Computed properties of RuPt2Ni (P4/mmm)

This crystal was derived from FePt2Ni (P4/mmm) by replacing Fe by Ru.

Structure relaxed by PBEsol in the program VASP. Also run on that structure: r2SCAN (VASP). Relaxed separately: the machine-learned potential SevenNet-0.

Computing times, on virtual CPUs of a shared server
Method | k-points | One run
PBEsol (VASP) | 9×9×10 | 61 s on 1 CPU
r2SCAN (VASP) | 9×9×10 | 5.8 min on 1 CPU
SevenNet-0 | n/a | under 1 s on 1 CPU
One run is the wall time to compute the 4-atom cell from scratch, at fixed geometry with those k-points, plus any analysis of its bands, orbitals and charges, which differs between methods.

The density of states is a broadened average over interpolated bands, and can be 20% or more from the value at the Fermi level itself. The properties listed below are for a state with no moment on Ni. The Fermi velocity is from interpolated bands, which at times puts it 10 to 20% too low.

The crystal is tetragonal (P4/mmm). Its primitive cell in extended XYZ format, in Å:
4
Lattice="3.7765 0 0 0 3.7765 0 0 0 3.7929" pbc="T T T"
Ru 0 0 0
Ni 1.888 1.888 0
Pt 1.888 0 1.896
Pt 0 1.888 1.896

At 0 K, PBEsol finds no imaginary vibration at the zone centre, though SevenNet-0 finds it unstable, with imaginary vibration in a supercell of 32 atoms (down to 37i cm⁻¹). In PBEsol it is unstable against its elements.

Property | PBEsol | SevenNet-0 | r2SCAN
Formation energy (eV/atom) | 0.058 | 0.053 | n/a
Volume per atom (Å³) | 13.52 | 14.01 | n/a
Bulk modulus (GPa) | 288 | 239 | n/a
Density of states at E_F (states/eV per atom) | 1.53 | n/a | 1.40
Shear modulus (GPa) | 130 | 75 | n/a
Debye temperature from elasticity (K) | 387 | 299 | n/a
Highest phonon at Γ (cm⁻¹) | 222 | 191 | n/a
Mean Fermi velocity (10⁵ m/s) | 2.8 | n/a | 3.0

It has no band gap in PBEsol, and the states at the Fermi level are mainly Ru d, Ni d and Pt d. With 12×12×13 k-points in place of 9×9×10, PBEsol gives a mean Fermi velocity of 3.1 × 10⁵ m/s.